Relaxed structures: Re2S3Se

In Re2S3Se, one Se atom in 4 was replaced by P, Cl or Bi. All runs used one cell of 24 atoms, in which the atoms and the lattice relaxed.

P substituting for Se in Re2S3Se (Pm), 1 in 4, relaxed in PBE+D3(BJ) (VASP):
24
Lattice="3.8829 0 6.0608 -5.7783 6.0624 -0.0269 -5.7783 -6.0624 -0.0269" pbc="T T T"
Re -6.06 -3.016 -0.021
Re -8.477 -1.517 -0.015
Re -2.698 -1.514 0.012
Re -6.059 -0.004 -0.001
Re -0.282 -0.015 0.006
Re -8.48 1.516 -0.021
Re -2.688 1.516 0.018
Re -6.059 3.035 -0.001
S -4.778 -4.547 1.338
S -4.761 -1.516 1.349
S -4.752 1.516 1.317
S -4.761 4.547 1.349
S -1.973 -3.04 1.696
S -7.752 0.009 1.669
S -1.941 -0.005 1.698
S -1.941 3.036 1.698
S -3.853 -3.036 4.363
S -3.819 0.002 4.364
S 1.926 0.005 4.39
S -3.819 3.029 4.364
Se -6.619 -1.562 4.451
Se -0.841 -1.469 4.478
Se -6.634 1.516 4.459
P -0.867 1.516 4.628

Cl substituting for Se in Re2S3Se (Pm), 1 in 4, relaxed in PBE+D3(BJ) (VASP):
24
Lattice="3.8501 0 6.0738 -5.8697 6.0301 0.0632 -5.8697 -6.0301 0.0632" pbc="T T T"
Re -0.281 0.007 0.038
Re -6.15 -3.022 0.101
Re -8.67 -1.557 0.122
Re -2.8 -1.458 0.059
Re -6.27 0.13 0.23
Re -8.645 1.508 0.17
Re -6.27 2.885 0.23
S -4.712 1.508 1.278
S -4.814 -4.523 1.44
S -4.891 -1.471 1.47
S -4.891 4.486 1.47
S -1.992 0.044 1.675
S -1.992 2.971 1.675
S -2.049 -2.953 1.775
S -7.919 -0.062 1.838
Cl -0.494 1.508 4.173
S 1.974 -0.078 4.405
S -3.896 -2.937 4.469
S -4.016 0.024 4.569
S -4.016 2.991 4.569
Se -6.928 -1.642 4.723
Se -1.059 -1.373 4.66
Se -6.828 1.508 4.656
Re 1.172 1.508 5.983

Bi substituting for Se in Re2S3Se (Pm), 1 in 4, relaxed in PBE+D3(BJ) (VASP):
24
Lattice="3.9456 0 6.2062 -5.8085 6.1145 -0.0681 -5.8085 -6.1145 -0.0681" pbc="T T T"
Re -8.513 1.529 -0.06
Re -6.089 -3.026 -0.026
Re -8.534 -1.524 -0.045
Re -2.726 -1.533 0.023
Re -6.127 -0.078 -0.02
Re -0.28 -0.032 0.042
Re -2.632 1.529 0.02
Re -6.127 3.136 -0.02
S -4.798 1.529 1.169
S -4.807 -4.586 1.311
S -4.795 -1.534 1.36
S -4.795 4.591 1.36
S -7.814 0.013 1.638
S -2.005 -3.07 1.706
S -1.98 -0.027 1.705
S -1.98 3.084 1.705
Bi -0.797 1.529 4.262
S -3.793 -3.045 4.478
Se -6.588 -1.529 4.539
S -3.795 -0.012 4.479
S 2.015 -0.012 4.547
S -3.795 3.069 4.479
Se -0.78 -1.528 4.607
Se -6.629 1.529 4.567
